Relaxed structures from a DFT study of interstitial Mg in Si2CN4 (Aea2)

They can include metastable forms and reference structures, such as a clean host or a free molecule. Learned potentials proposed many of the starting structures, and made any amorphous part.

A periodic cell (12 C, 1 Mg, 48 N and 24 Si atoms, charge -4), relaxed in r2SCAN:
85
Lattice="10.9346 0 0 5.4673 -6.963 -7.2743 5.4673 6.963 -7.2743" pbc="T T T"
C 21.284 0.045 -13.885
C 20.081 0.105 -12.706
N 19.676 1.309 -12.355
N 19.646 -1.038 -12.218
C 13.661 -0.016 -11.873
N 13.432 1.168 -11.856
N 13.865 -1.205 -11.811
Si 13.139 -4.132 -9.699
Si 15.932 -2.879 -9.689
Si 10.413 -2.764 -9.702
Si 17 2.796 -9.741
Si 11.475 2.88 -9.707
Si 14.255 4.135 -9.732
Si 8.74 4.28 -9.65
Si 7.771 -4.204 -9.642
N 10.777 -1.128 -9.477
C 10.94 0.062 -9.5
N 11.117 1.25 -9.463
N 16.281 -1.231 -9.408
C 16.48 -0.04 -9.434
N 16.671 1.152 -9.386
N 11.666 -3.669 -8.976
N 14.4 -3.219 -8.952
N 13.003 3.207 -8.966
N 15.757 3.749 -8.968
N 10.265 3.807 -8.965
N 17.128 -3.847 -8.92
N 8.906 -3.075 -8.931
N 7.541 3.215 -8.946
N 10.557 -5.632 -7.494
Si 11.335 -4.196 -7.329
Si 14.151 -2.859 -7.28
Si 13.094 2.836 -7.275
Si 7.698 2.874 -7.271
Si 15.848 4.194 -7.283
Si 10.413 4.318 -7.299
Si 5.941 -4.235 -7.233
Si 8.746 -2.802 -7.236
N 16.138 5.853 -7.201
N 10.561 5.965 -7.248
N 5.528 -5.851 -7.092
N 13.787 -1.214 -7.067
C 13.565 -0.027 -7.106
N 13.359 1.159 -7.127
N 8.274 -1.179 -6.958
C 8.161 0.021 -7.013
N 8.005 1.219 -7.024
N 12.912 -3.829 -6.586
N 7.499 -3.8 -6.526
N 10.261 -3.102 -6.493
N 15.698 -3.133 -6.529
N 6.187 3.266 -6.526
N 11.632 3.3 -6.497
N 14.391 3.657 -6.535
N 8.923 3.797 -6.507
Si 13.29 -4.278 -4.929
Si 7.69 -4.135 -4.857
Si 6.018 2.876 -4.861
Si 14.251 4.271 -4.903
Si 4.911 -2.795 -4.848
Si 10.523 -2.706 -4.801
Si 11.533 2.706 -4.804
Si 8.801 4.125 -4.835
C 5.47 0.038 -4.654
N 5.632 1.232 -4.671
N 5.313 -1.156 -4.591
N 11.224 1.108 -4.606
N 10.837 -1.175 -4.378
N 11.703 -3.932 -4.156
N 6.173 -3.73 -4.11
N 8.936 -3.221 -4.112
N 3.4 -3.087 -4.078
N 7.549 3.169 -4.112
N 13.063 3.259 -4.058
N 4.816 3.814 -4.091
N 10.294 3.764 -4.085
C 11.105 0.019 -3.825
N 8.379 -1.197 -2.203
C 8.179 -0.008 -2.217
N 7.936 1.174 -2.17
N 2.862 -1.106 -1.902
N 2.677 1.18 -1.888
Mg 11.778 -0.064 -1.691
C 3.361 0.085 -1.536
C 4.65 0.133 -0.493

A periodic cell (12 C, 1 Mg, 48 N and 24 Si atoms, charge -4, atomic moments summing to 1.1 μB), relaxed in r2SCAN:
85
Lattice="10.9346 0 0 5.4673 -6.963 -7.2743 5.4673 6.963 -7.2743" pbc="T T T"
C 21.271 0.047 -13.87
C 20.074 0.105 -12.7
N 19.67 1.308 -12.351
N 19.642 -1.038 -12.215
C 13.674 -0.007 -11.875
N 13.871 -1.197 -11.822
N 13.449 1.179 -11.843
Si 13.125 -4.122 -9.701
Si 15.928 -2.882 -9.684
Si 10.404 -2.769 -9.706
Si 16.999 2.786 -9.73
Si 11.467 2.882 -9.712
Si 14.248 4.136 -9.723
Si 7.785 -4.247 -9.631
Si 8.727 4.299 -9.644
N 10.77 -1.13 -9.488
C 10.946 0.058 -9.508
N 11.138 1.245 -9.466
N 16.269 -1.233 -9.415
C 16.451 -0.042 -9.44
N 16.619 1.154 -9.389
N 11.657 -3.667 -8.976
N 14.391 -3.216 -8.957
N 7.547 3.174 -8.961
N 13 3.207 -8.967
N 10.26 3.8 -8.974
N 15.758 3.761 -8.972
N 17.123 -3.849 -8.928
N 8.9 -3.073 -8.934
N 10.524 -5.618 -7.429
Si 11.325 -4.221 -7.33
Si 14.151 -2.861 -7.283
Si 13.094 2.842 -7.278
Si 7.697 2.872 -7.28
Si 15.849 4.193 -7.281
Si 10.405 4.354 -7.319
Si 5.945 -4.234 -7.241
Si 8.742 -2.805 -7.243
N 16.129 5.856 -7.189
N 10.593 5.977 -7.24
N 5.53 -5.854 -7.071
N 13.79 -1.209 -7.076
C 13.562 -0.023 -7.106
N 13.335 1.161 -7.109
C 8.148 0.017 -7.009
N 7.989 1.214 -7.014
N 8.273 -1.182 -6.948
N 12.909 -3.82 -6.586
N 7.497 -3.795 -6.524
N 10.272 -3.066 -6.506
N 15.698 -3.135 -6.533
N 6.187 3.269 -6.527
N 11.63 3.312 -6.509
N 14.392 3.658 -6.537
N 8.929 3.777 -6.511
Si 13.295 -4.273 -4.935
Si 7.691 -4.131 -4.859
Si 6.017 2.875 -4.861
Si 8.793 4.13 -4.851
Si 14.247 4.271 -4.902
Si 4.904 -2.794 -4.849
Si 10.52 -2.773 -4.82
Si 11.545 2.787 -4.828
C 5.468 0.038 -4.657
N 5.636 1.232 -4.68
N 5.312 -1.156 -4.601
N 11.225 1.15 -4.641
N 10.879 -1.207 -4.378
N 11.698 -3.927 -4.148
N 6.176 -3.727 -4.115
N 8.943 -3.206 -4.111
N 3.394 -3.09 -4.086
C 11.107 0.013 -4.063
N 7.548 3.176 -4.113
N 13.052 3.265 -4.062
N 4.809 3.808 -4.097
N 10.284 3.754 -4.084
N 8.406 -1.186 -2.219
C 8.179 -0.002 -2.223
N 7.946 1.182 -2.186
N 2.648 1.168 -1.865
N 2.826 -1.155 -1.791
Mg 11.959 -0.113 -1.466
C 3.453 0.077 -1.493
C 4.606 0.139 -0.508

A periodic cell (12 C, 1 Mg, 48 N and 24 Si atoms, charge -2), relaxed in r2SCAN:
85
Lattice="10.9346 0 0 5.4673 -6.963 -7.2743 5.4673 6.963 -7.2743" pbc="T T T"
C 21.266 0.034 -13.812
C 20.051 0.089 -12.674
N 19.652 1.293 -12.336
N 19.607 -1.054 -12.204
C 13.703 0.012 -11.85
N 13.904 -1.177 -11.804
N 13.485 1.198 -11.827
Si 13.134 -4.102 -9.704
Si 15.929 -2.876 -9.665
Si 10.399 -2.755 -9.706
Si 16.992 2.773 -9.708
Si 11.475 2.876 -9.71
Si 14.255 4.154 -9.711
Si 7.75 -4.215 -9.623
Si 8.735 4.244 -9.65
N 10.716 -1.115 -9.466
C 10.917 0.069 -9.494
N 11.128 1.252 -9.452
N 16.325 -1.245 -9.406
C 16.481 -0.049 -9.419
N 16.629 1.149 -9.358
N 11.669 -3.637 -8.98
N 13.006 3.224 -8.968
N 10.265 3.809 -8.972
N 15.771 3.782 -8.965
N 17.105 -3.886 -8.91
N 14.394 -3.201 -8.949
N 8.892 -3.103 -8.931
N 7.543 3.185 -8.941
N 10.531 -5.608 -7.568
Si 11.35 -4.202 -7.359
Si 14.143 -2.849 -7.276
Si 13.103 2.842 -7.287
Si 7.708 2.86 -7.261
Si 15.853 4.169 -7.26
Si 10.396 4.354 -7.326
N 10.568 5.994 -7.284
Si 5.927 -4.231 -7.205
Si 8.725 -2.81 -7.244
N 13.771 -1.202 -7.056
C 13.536 -0.019 -7.094
N 13.281 1.161 -7.086
N 16.148 5.833 -7.109
N 5.548 -5.87 -7.011
C 8.186 0.017 -6.995
N 8.051 1.217 -6.991
N 8.31 -1.183 -6.933
N 12.903 -3.825 -6.58
N 7.495 -3.805 -6.519
N 10.257 -3.12 -6.508
N 15.684 -3.137 -6.519
N 6.193 3.245 -6.521
N 11.639 3.356 -6.52
N 14.392 3.645 -6.528
N 8.924 3.818 -6.512
Si 13.293 -4.284 -4.93
Si 6.018 2.868 -4.851
Si 11.542 2.873 -4.862
Si 14.255 4.261 -4.897
Si 7.685 -4.125 -4.846
Si 10.504 -2.863 -4.84
Si 4.905 -2.785 -4.838
Si 8.787 4.151 -4.841
N 11.198 1.184 -4.711
N 5.296 -1.154 -4.569
C 5.467 0.038 -4.633
C 11.058 -0.017 -4.636
N 5.642 1.23 -4.643
N 10.918 -1.218 -4.482
N 11.695 -3.932 -4.132
N 6.173 -3.725 -4.108
N 8.946 -3.183 -4.107
N 3.387 -3.092 -4.078
N 7.551 3.19 -4.115
N 13.043 3.227 -4.056
N 4.807 3.805 -4.09
N 10.285 3.751 -4.072
N 8.469 -1.157 -2.212
C 8.197 0.021 -2.211
N 7.951 1.2 -2.174
N 2.829 -1.142 -1.865
N 2.604 1.123 -1.918
C 3.362 0.064 -1.575
Mg 1.066 -0.161 -1.166
C 4.657 0.146 -0.55

A periodic cell (12 C, 1 Mg, 48 N and 24 Si atoms, charge -3, atomic moments summing to 0.5 μB), relaxed in r2SCAN:
85
Lattice="10.9346 0 0 5.4673 -6.963 -7.2743 5.4673 6.963 -7.2743" pbc="T T T"
C 21.282 0.043 -13.889
C 20.087 0.101 -12.711
N 19.686 1.304 -12.361
N 19.654 -1.042 -12.228
C 13.677 -0.006 -11.861
N 13.88 -1.195 -11.803
N 13.452 1.179 -11.843
Si 13.135 -4.123 -9.7
Si 15.928 -2.875 -9.677
Si 10.411 -2.76 -9.702
Si 17 2.78 -9.723
Si 11.471 2.879 -9.707
Si 14.249 4.133 -9.721
Si 8.737 4.268 -9.651
Si 7.767 -4.198 -9.631
N 10.76 -1.124 -9.471
C 10.929 0.065 -9.496
N 11.11 1.254 -9.457
N 16.289 -1.236 -9.403
C 16.479 -0.045 -9.423
N 16.661 1.148 -9.368
N 11.667 -3.66 -8.974
N 14.397 -3.217 -8.951
N 13.001 3.207 -8.962
N 10.264 3.813 -8.965
N 15.76 3.754 -8.973
N 17.123 -3.853 -8.919
N 8.905 -3.082 -8.926
N 7.544 3.204 -8.944
N 10.53 -5.616 -7.521
Si 11.339 -4.2 -7.338
Si 14.147 -2.859 -7.278
Si 13.098 2.834 -7.275
Si 7.7 2.871 -7.265
Si 15.851 4.185 -7.282
Si 10.404 4.336 -7.307
N 10.553 5.982 -7.265
Si 5.937 -4.231 -7.228
Si 8.739 -2.802 -7.234
N 16.136 5.851 -7.211
N 5.533 -5.859 -7.11
N 13.773 -1.215 -7.059
C 13.547 -0.029 -7.094
N 13.32 1.155 -7.098
C 8.172 0.022 -6.999
N 8.02 1.22 -7.007
N 8.295 -1.177 -6.936
N 12.908 -3.831 -6.582
N 7.498 -3.802 -6.522
N 10.264 -3.102 -6.491
N 15.693 -3.136 -6.525
N 6.189 3.265 -6.522
N 11.633 3.321 -6.501
N 14.395 3.65 -6.535
N 8.923 3.805 -6.508
Si 13.299 -4.287 -4.931
Si 7.688 -4.133 -4.852
Si 6.018 2.874 -4.856
Si 14.258 4.27 -4.905
Si 4.91 -2.79 -4.844
Si 10.521 -2.787 -4.808
Si 11.542 2.791 -4.821
Si 8.793 4.136 -4.838
N 5.635 1.233 -4.665
N 5.306 -1.154 -4.584
C 5.468 0.039 -4.649
N 11.233 1.151 -4.623
N 10.89 -1.213 -4.38
N 11.703 -3.94 -4.143
N 6.175 -3.726 -4.107
N 8.943 -3.208 -4.11
N 3.396 -3.092 -4.079
C 11.107 0.007 -4.063
N 7.552 3.175 -4.111
N 13.059 3.257 -4.055
N 4.812 3.81 -4.089
N 10.289 3.759 -4.078
N 8.411 -1.187 -2.211
C 8.18 -0.003 -2.215
N 7.944 1.18 -2.175
N 2.834 -1.117 -1.895
N 2.637 1.159 -1.913
Mg 11.835 -0.107 -1.559
C 3.347 0.079 -1.553
C 4.639 0.143 -0.516

A periodic cell (24 C, 1 Mg, 96 N and 48 Si atoms, charge +2), relaxed in r2SCAN:
169
Lattice="0 -13.9259 0 0 0 -14.5487 10.9346 -6.963 -7.2743" pbc="T T T"
C 10.925 -20.858 -21.602
N 10.815 -8.133 -21.544
N 10.233 -17.059 -21.084
Si 7.674 -18.047 -19.392
Si 10.387 -16.699 -19.407
Si 8.732 -9.742 -19.408
N 10.777 -15.079 -19.138
N 8.369 -8.121 -19.132
C 8.213 -6.927 -19.146
N 8.06 -5.733 -19.093
N 8.877 -17.052 -18.652
N 7.51 -10.711 -18.669
N 10.245 -10.116 -18.655
Si 8.711 -16.713 -16.975
Si 7.672 -11.087 -17.005
Si 4.922 -9.75 -16.988
Si 10.402 -9.75 -16.979
Si 5.996 -4.134 -16.994
C 10.917 -20.852 -16.732
N 8.288 -15.108 -16.671
C 8.167 -13.909 -16.741
N 8.029 -12.712 -16.733
N 5.301 -8.132 -16.698
N 10.77 -8.123 -16.711
C 5.439 -6.936 -16.734
N 5.571 -5.737 -16.7
N 7.512 -17.724 -16.237
N 10.231 -17.049 -16.225
N 6.152 -10.725 -16.248
N 3.413 -10.118 -16.229
N 8.89 -10.136 -16.234
N 4.805 -3.125 -16.228
Si 7.679 -18.125 -14.58
Si 4.954 -16.81 -14.554
Si 0.5 -11.074 -14.571
Si 6.01 -11.126 -14.6
Si 8.724 -9.807 -14.558
Si 2.194 -4.156 -14.567
Si 10.37 -16.701 -14.546
N 5.653 -12.823 -14.468
Si 3.265 -9.792 -14.548
C 5.534 -14 -14.342
C 10.889 -13.887 -14.294
N 0.112 -12.696 -14.319
N 8.267 -8.212 -14.254
C 2.777 -6.969 -14.293
C 8.174 -7.012 -14.313
N 2.58 -5.778 -14.298
N 8.068 -5.811 -14.302
N 10.64 -15.067 -14.214
N 2.989 -8.156 -14.22
N 5.453 -15.2 -14.036
N 6.149 -17.81 -13.801
N 8.858 -17.129 -13.806
N 7.516 -10.824 -13.809
N 2.022 -10.739 -13.81
N 4.767 -10.258 -13.799
N 10.24 -10.123 -13.803
N 0.692 -3.773 -13.808
N 3.426 -3.18 -13.813
Si 8.675 -16.806 -12.139
Si 2.146 -11.109 -12.141
Si 7.696 -11.133 -12.13
Si 4.939 -9.919 -12.126
Si 10.399 -9.732 -12.133
Si 6.013 -4.331 -12.143
Si 0.529 -4.11 -12.131
Si 3.285 -2.823 -12.149
C 10.865 -20.82 -11.892
Mg 5.736 -15.263 -11.919
N 7.917 -15.215 -11.929
N 3.401 -15.03 -11.904
C 8.115 -13.99 -11.94
C 2.868 -13.916 -11.937
N 2.447 -12.8 -11.922
N 8.137 -12.798 -11.895
N 10.702 -8.09 -11.878
C 5.477 -7.113 -11.871
C 0.039 -6.927 -11.873
N 5.384 -8.31 -11.842
N 5.566 -5.907 -11.834
N 0.251 -5.74 -11.818
N 7.501 -17.822 -11.374
N 10.205 -17.007 -11.394
N 6.152 -10.917 -11.375
N 0.661 -10.726 -11.378
N 3.424 -10.24 -11.378
N 8.886 -10.161 -11.379
N 2.039 -3.669 -11.37
N 4.844 -3.227 -11.417
N 5.483 -15.156 -9.791
Si 7.684 -18.116 -9.673
Si 4.957 -16.822 -9.689
Si 10.37 -16.686 -9.703
Si 0.507 -11.069 -9.693
Si 6.007 -11.126 -9.663
Si 3.258 -9.779 -9.72
Si 8.732 -9.796 -9.697
Si 2.201 -4.108 -9.703
N 2.939 -8.125 -9.552
C 5.542 -13.962 -9.488
C 10.904 -13.871 -9.471
C 2.771 -6.93 -9.549
N 2.62 -5.731 -9.509
N 10.689 -15.057 -9.432
N 0.138 -12.693 -9.42
N 8.302 -8.188 -9.442
C 8.187 -6.991 -9.432
N 8.062 -5.793 -9.363
N 5.638 -12.786 -9.313
N 8.861 -17.085 -8.96
N 2.026 -10.702 -8.95
N 4.773 -10.162 -8.965
N 10.253 -10.107 -8.956
N 0.697 -3.75 -8.955
N 3.437 -3.135 -8.963
N 6.158 -17.749 -8.933
N 7.527 -10.786 -8.95
Si 8.71 -16.722 -7.276
Si 2.178 -11.061 -7.273
Si 7.678 -11.094 -7.254
Si 4.929 -9.772 -7.285
Si 10.413 -9.748 -7.279
Si 0.54 -4.112 -7.278
Si 3.275 -2.775 -7.272
Si 5.992 -4.151 -7.239
N 2.938 -15.066 -7.061
C 2.728 -13.878 -7.057
N 5.309 -8.147 -7.061
N 8.296 -15.106 -7.028
C 8.185 -13.906 -7.019
N 2.531 -12.691 -7.008
N 8.063 -12.708 -6.958
C 5.452 -6.953 -7.035
N 5.591 -5.757 -6.955
N 0.186 -5.742 -7.028
N 7.514 -17.711 -6.524
N 0.667 -10.686 -6.528
N 6.148 -10.734 -6.535
N 3.412 -10.108 -6.536
N 8.892 -10.101 -6.537
N 2.052 -3.733 -6.531
N 4.79 -3.133 -6.531
Si 5.987 -11.074 -4.854
Si 0.501 -11.045 -4.855
Si 3.247 -9.733 -4.862
Si 2.21 -4.092 -4.85
Si 4.943 -16.701 -4.848
N 5.326 -15.084 -4.578
C 5.471 -13.888 -4.605
N 0.079 -12.659 -4.574
N 5.615 -12.693 -4.568
N 2.884 -8.106 -4.605
C 2.727 -6.911 -4.622
N 2.566 -5.717 -4.58
N 6.151 -17.688 -4.111
N 2.016 -10.692 -4.109
N 4.763 -10.102 -4.114
N 0.695 -3.714 -4.107
N 3.425 -3.121 -4.097
Si 2.177 -11.063 -2.437
Si 0.544 -4.097 -2.438
Si 3.272 -2.766 -2.421
C 2.722 -13.883 -2.178
N 2.53 -12.695 -2.178
N 0.166 -5.72 -2.181
N 2.924 -15.072 -2.103
N 0.663 -10.687 -1.693
N 2.061 -3.755 -1.683

A periodic cell (24 C, 1 Mg, 96 N and 48 Si atoms), relaxed in r2SCAN:
169
Lattice="0 -13.9259 0 0 0 -14.5487 10.9346 -6.963 -7.2743" pbc="T T T"
N 10.701 -8.124 -21.509
N 10.238 -17.131 -21.07
Si 7.659 -18.111 -19.386
Si 10.381 -16.76 -19.4
Si 8.72 -9.823 -19.397
N 10.725 -15.111 -19.16
N 8.364 -8.197 -19.104
C 8.191 -7.004 -19.134
N 8.018 -5.811 -19.094
N 10.241 -10.19 -18.651
N 6.149 -17.738 -18.63
N 8.882 -17.14 -18.637
N 7.517 -10.797 -18.631
Si 8.739 -16.785 -16.957
Si 10.433 -9.857 -16.974
Si 4.949 -9.78 -16.994
Si 7.661 -11.135 -16.947
Si 5.984 -4.137 -16.948
N 5.273 -8.138 -16.765
N 8.427 -15.144 -16.691
C 8.201 -13.958 -16.706
N 7.981 -12.772 -16.661
N 10.883 -8.25 -16.698
C 5.433 -6.945 -16.74
N 5.578 -5.751 -16.648
N 7.5 -17.718 -16.2
N 10.246 -17.203 -16.222
N 6.162 -10.703 -16.2
N 3.448 -10.153 -16.217
N 8.916 -10.188 -16.224
N 4.767 -3.148 -16.214
Si 10.433 -16.832 -14.552
Si 4.951 -16.654 -14.55
Si 8.753 -9.796 -14.552
Si 3.285 -9.722 -14.567
Si 7.657 -18.064 -14.515
Si 0.564 -11.096 -14.527
Si 5.953 -10.993 -14.509
N 2.804 -8.05 -14.503
Si 2.212 -4.077 -14.518
N 10.888 -15.22 -14.34
N 5.335 -15.013 -14.326
C 0.026 -13.908 -14.265
C 5.394 -13.803 -14.311
N 8.428 -8.149 -14.332
C 8.206 -6.963 -14.306
C 2.737 -6.876 -14.312
N 0.307 -12.735 -14.213
N 5.441 -12.596 -14.244
N 7.987 -5.777 -14.233
N 2.737 -5.689 -13.938
N 6.142 -17.649 -13.779
N 8.912 -17.116 -13.798
N 7.497 -10.721 -13.806
N 2.066 -10.632 -13.775
N 10.268 -10.207 -13.825
N 4.796 -9.91 -13.753
N 0.665 -3.761 -13.839
N 3.412 -3.052 -13.811
Si 0.529 -4.126 -12.167
Si 8.807 -16.686 -12.128
Si 7.612 -11.105 -12.132
Si 2.247 -10.986 -12.102
Si 10.398 -9.865 -12.133
Si 6.052 -4.052 -12.076
Si 3.274 -2.683 -12.132
Si 4.971 -9.52 -12.027
Mg 3.761 -6.21 -11.982
N 2.874 -14.998 -11.851
N 8.655 -15.015 -11.944
C 8.212 -13.893 -11.945
C 2.792 -13.792 -11.869
N 7.77 -12.773 -11.905
N 10.736 -8.228 -11.88
C 0.02 -6.966 -11.925
C 10.925 -7.039 -11.876
N 0.293 -5.788 -11.91
N 2.714 -12.59 -11.826
N 5.16 -7.856 -11.667
N 5.677 -5.659 -11.708
N 7.53 -17.51 -11.37
N 10.294 -17.146 -11.371
N 0.7 -10.724 -11.374
N 6.119 -10.649 -11.382
N 8.914 -10.277 -11.404
N 2.058 -3.714 -11.436
N 4.765 -3.103 -11.373
N 3.398 -9.939 -11.342
C 6.035 -6.88 -11.308
C 7.337 -7.034 -10.297
N 7.735 -8.253 -10.052
N 2.778 -5.837 -10.002
Si 7.65 -18.204 -9.775
Si 8.581 -9.65 -9.807
N 7.816 -5.924 -9.792
Si 2.236 -4.165 -9.778
Si 10.395 -16.803 -9.686
Si 4.949 -16.726 -9.677
Si 0.541 -11.166 -9.719
Si 5.992 -11.069 -9.714
Si 3.255 -9.777 -9.636
C 5.404 -13.893 -9.466
N 0.215 -12.815 -9.521
N 5.576 -12.701 -9.502
C 2.789 -6.989 -9.548
C 0.074 -0.087 -9.497
N 5.211 -15.084 -9.374
N 10.688 -15.141 -9.41
C 10.836 -13.941 -9.422
N 2.84 -8.137 -9.218
N 6.171 -17.686 -8.95
N 7.506 -10.755 -8.955
N 10.18 -10.028 -9.001
N 0.72 -3.925 -8.986
N 8.908 -17.283 -8.949
N 2.045 -10.785 -8.944
N 4.771 -10.125 -8.925
N 3.429 -3.26 -8.945
Si 8.716 -16.83 -7.307
Si 2.219 -11.178 -7.268
Si 7.677 -11.156 -7.303
Si 10.35 -9.741 -7.315
Si 0.542 -4.232 -7.284
Si 5.999 -4.177 -7.297
Si 3.254 -2.894 -7.265
Si 4.952 -9.816 -7.242
N 8.319 -15.189 -7.115
C 2.732 -14.003 -7.061
C 8.188 -13.989 -7.102
N 2.624 -12.802 -7.053
C 0.058 -7.059 -7.066
N 5.584 -5.804 -7.072
N 2.839 -15.203 -7.016
N 8.056 -12.789 -7.033
C 5.465 -7.002 -7.031
N 0.183 -5.859 -7.021
N 5.32 -8.197 -6.925
N 7.503 -17.77 -6.512
N 0.699 -10.851 -6.518
N 6.163 -10.812 -6.522
N 3.425 -10.195 -6.519
N 8.876 -10.177 -6.524
N 2.05 -3.88 -6.522
N 4.773 -3.227 -6.52
Si 4.922 -16.792 -4.844
Si 0.548 -11.191 -4.83
Si 6.009 -11.161 -4.846
Si 3.266 -9.843 -4.843
Si 2.192 -4.214 -4.831
N 5.263 -15.161 -4.575
C 5.448 -13.971 -4.6
N 0.196 -12.813 -4.552
N 5.629 -12.78 -4.56
N 2.873 -8.226 -4.567
C 2.719 -7.032 -4.595
N 2.563 -5.837 -4.56
N 2.072 -10.828 -4.088
N 4.792 -10.181 -4.107
N 0.688 -3.842 -4.083
N 3.412 -3.242 -4.09
Si 2.227 -11.145 -2.404
Si 0.447 -4.144 -2.399
Si 3.234 -2.857 -2.422
N 2.785 -15.171 -2.176
C 2.701 -13.966 -2.172
N 2.614 -12.764 -2.104
N 0.05 -5.774 -2.088
N 0.724 -10.752 -1.655
N 2.029 -3.862 -1.661

A periodic cell (24 C, 96 N and 48 Si atoms), relaxed in r2SCAN:
168
Lattice="0 -13.9259 0 0 0 -14.5487 10.9346 -6.963 -7.2743" pbc="T T T"
N 10.72 -8.14 -21.578
N 10.247 -17.111 -21.079
Si 7.666 -18.073 -19.402
Si 10.402 -16.743 -19.405
Si 8.727 -9.789 -19.399
C 8.193 -6.97 -19.165
N 10.767 -15.115 -19.149
N 8.357 -8.163 -19.13
N 8.027 -5.776 -19.139
N 8.889 -17.109 -18.655
N 7.511 -10.757 -18.648
N 10.243 -10.144 -18.65
Si 8.741 -16.747 -16.979
Si 7.655 -11.109 -16.969
Si 4.934 -9.76 -16.988
Si 10.399 -9.794 -16.973
Si 5.993 -4.124 -16.974
N 5.311 -8.132 -16.753
N 8.409 -15.113 -16.716
C 8.199 -13.926 -16.732
N 7.988 -12.74 -16.687
N 10.774 -8.173 -16.691
C 5.459 -6.937 -16.748
N 5.607 -5.742 -16.685
N 7.51 -17.695 -16.226
N 10.251 -17.131 -16.231
N 6.147 -10.719 -16.226
N 8.885 -10.152 -16.225
N 3.42 -10.108 -16.233
N 4.776 -3.145 -16.236
Si 10.42 -16.772 -14.557
Si 4.932 -16.705 -14.56
Si 8.732 -9.78 -14.552
Si 3.261 -9.74 -14.559
Si 7.663 -18.059 -14.549
Si 0.546 -11.103 -14.546
Si 5.979 -11.068 -14.55
Si 2.206 -4.112 -14.547
N 10.836 -15.155 -14.301
N 5.317 -15.079 -14.299
C 0.002 -13.918 -14.308
C 5.441 -13.88 -14.32
N 0.216 -12.732 -14.252
N 5.561 -12.681 -14.281
N 2.869 -8.119 -14.313
N 8.379 -8.148 -14.291
C 8.194 -6.957 -14.316
C 2.732 -6.922 -14.311
N 8.006 -5.766 -14.28
N 2.595 -5.727 -14.247
N 6.151 -17.67 -13.806
N 8.899 -17.106 -13.808
N 2.054 -10.711 -13.801
N 7.501 -10.733 -13.804
N 10.244 -10.159 -13.805
N 4.778 -10.076 -13.803
N 0.687 -3.759 -13.804
N 3.417 -3.131 -13.806
Si 8.76 -16.736 -12.134
Si 2.215 -11.073 -12.128
Si 7.64 -11.103 -12.131
Si 10.398 -9.811 -12.128
Si 4.926 -9.723 -12.124
Si 0.532 -4.135 -12.132
Si 5.993 -4.092 -12.129
Si 3.254 -2.781 -12.127
N 2.848 -15.089 -11.852
N 8.483 -15.092 -11.872
C 2.737 -13.889 -11.888
C 8.2 -13.919 -11.898
N 2.625 -12.689 -11.862
N 7.916 -12.747 -11.864
N 10.752 -8.184 -11.856
N 5.285 -8.098 -11.852
C 0.004 -6.959 -11.905
C 5.454 -6.905 -11.881
N 0.175 -5.766 -11.88
N 5.619 -5.712 -11.847
N 7.51 -17.662 -11.382
N 10.258 -17.141 -11.378
N 0.692 -10.74 -11.383
N 6.142 -10.692 -11.377
N 8.886 -10.177 -11.378
N 3.413 -10.088 -11.374
N 2.045 -3.767 -11.383
N 4.776 -3.121 -11.38
Si 7.665 -18.057 -9.714
Si 10.413 -16.763 -9.706
Si 4.929 -16.717 -9.695
Si 0.54 -11.121 -9.712
Si 5.985 -11.079 -9.708
Si 3.256 -9.764 -9.69
Si 8.728 -9.785 -9.71
Si 2.203 -4.138 -9.71
N 10.798 -15.136 -9.454
C 5.446 -13.9 -9.459
N 0.18 -12.751 -9.47
N 5.601 -12.705 -9.463
N 8.356 -8.154 -9.474
C 2.729 -6.956 -9.453
C 8.192 -6.959 -9.504
N 2.594 -5.76 -9.463
N 8.027 -5.765 -9.482
C 0.01 -0.018 -9.474
N 5.288 -15.094 -9.393
N 2.862 -8.153 -9.379
N 6.154 -17.69 -8.96
N 8.896 -17.112 -8.956
N 2.051 -10.76 -8.957
N 7.503 -10.739 -8.955
N 10.241 -10.146 -8.955
N 0.684 -3.805 -8.955
N 3.414 -3.169 -8.952
N 4.776 -10.112 -8.948
Si 8.733 -16.752 -7.282
Si 2.211 -11.126 -7.284
Si 7.662 -11.111 -7.282
Si 4.933 -9.779 -7.268
Si 10.388 -9.775 -7.281
Si 0.525 -4.17 -7.279
Si 5.997 -4.142 -7.288
Si 3.253 -2.833 -7.271
C 8.198 -13.932 -7.052
N 5.624 -5.772 -7.052
N 2.857 -15.143 -6.974
N 8.361 -15.126 -7.019
C 2.736 -13.945 -7.035
N 2.616 -12.746 -7.033
N 8.035 -12.738 -7.027
N 5.309 -8.16 -6.966
C 0.018 -6.992 -7.049
C 5.466 -6.966 -7.039
N 0.137 -5.792 -7.011
N 7.511 -17.717 -6.531
N 0.691 -10.792 -6.53
N 6.15 -10.756 -6.529
N 3.417 -10.149 -6.529
N 8.88 -10.149 -6.526
N 2.044 -3.819 -6.531
N 4.774 -3.185 -6.531
Si 4.929 -16.748 -4.857
Si 5.997 -11.113 -4.852
Si 3.261 -9.794 -4.854
Si 2.201 -4.164 -4.851
Si 0.545 -11.141 -4.85
N 5.294 -15.122 -4.593
C 5.459 -13.929 -4.617
N 0.203 -12.77 -4.569
N 5.625 -12.736 -4.581
N 2.873 -8.175 -4.584
C 2.729 -6.979 -4.61
N 2.585 -5.783 -4.573
C 0.009 -0.033 -4.607
N 6.152 -17.708 -4.105
N 2.056 -10.769 -4.102
N 4.779 -10.141 -4.109
N 0.685 -3.809 -4.102
N 3.415 -3.186 -4.11
Si 2.216 -11.104 -2.421
Si 0.529 -4.155 -2.422
Si 3.256 -2.809 -2.439
N 2.856 -15.114 -2.193
C 2.74 -13.915 -2.191
C 0.011 -6.977 -2.19
N 2.627 -12.715 -2.128
N 0.163 -5.781 -2.14
N 0.695 -10.763 -1.676
N 2.045 -3.779 -1.679
